Crystal record: MgCdHg2Se4 (R3m)

MgCdHg2Se4 was modelled from MgCdHg2Te4 (R3m; itself made from HgTe by substitution) by replacing Te by Se.

VASP relaxed the cell in r2SCAN, with PBE PAW potentials (Mg, Se, Cd, Hg), a 450 eV cutoff, Gaussian smearing of 0.02 eV. A copy was also relaxed with the hybrid HSE06 (VASP) and PBEsol (VASP).

Computing times, on virtual CPUs of a shared Intel Xeon server
Method | k-points | One run
r2SCAN (VASP) | 7×7×7 | 2.9 min on 2 CPUs
PBEsol (VASP) | 7×7×7 | 2.1 min on 1 CPU
HLE17 (VASP) | 7×7×7 | 13 min on 1 CPU
mBJ (VASP) | 7×7×7 | 5.8 min on 1 CPU
ωB97X (VASP) | 4×4×4 | 5 min on 12 CPUs
HSE06 (VASP) | 4×4×4 | 4.5 min on 16 CPUs
One run is the wall time to compute the 8-atom cell from scratch, at fixed geometry with those k-points, plus any analysis of its bands, orbitals and charges, which differs between methods. Semilocal runs correct the energies, forces and stresses of HSE06 (VASP) for a coarse k-mesh, and a single run's time leaves them out.

Spin-orbit coupling is left out of the properties listed below, though the crystal holds Hg. The HSE06 k-mesh is coarse, which can put its gap about 0.05 eV off.

The crystal is trigonal (R3m). Its primitive cell in fractional coordinates:
a, b, c = 4.331, 4.331, 14.305 Å; α, β, γ = 98.71°, 98.71°, 60°
Mg 0.2511 0.2511 0.7532
Cd 0.9983 0.9983 0.995
Se 0.9351 0.9351 0.8054
Se 0.1901 0.1901 0.5703
Se 0.4382 0.4382 0.3147
Se 0.6861 0.6861 0.0584
Hg 0.5014 0.5014 0.5043
Hg 0.7496 0.7496 0.2488

Mg has 4 Se at 2.58 to 2.61 Å; Cd has 4 Se at 2.66 to 2.67 Å; Hg has 4 Se at 2.67 to 2.68 Å.

Band gap (eV): r2SCAN gives 0.23, HSE06 gives 0.70, PBEsol gives 0.00
Formation energy (eV/atom): r2SCAN gives −0.667, HSE06 gives −0.692, PBEsol gives −0.536
Volume per atom (Å³): r2SCAN gives 28.60, HSE06 gives 28.61, PBEsol gives 28.10
Bulk modulus (GPa): r2SCAN gives 50, PBEsol gives 50
Shear modulus (GPa): r2SCAN gives 15, PBEsol gives 14
Debye temperature from elasticity (K): r2SCAN gives 171, PBEsol gives 167

The r2SCAN gap is so narrow that the bands may be crossed or inverted. ωB97X typically makes a semiconductor's gap 4.2 eV too wide. The hybrid ωB97X in the program VASP disagrees on the band gap, giving 5.10 eV.

At 0 K, PBEsol finds no imaginary vibration at the zone centre.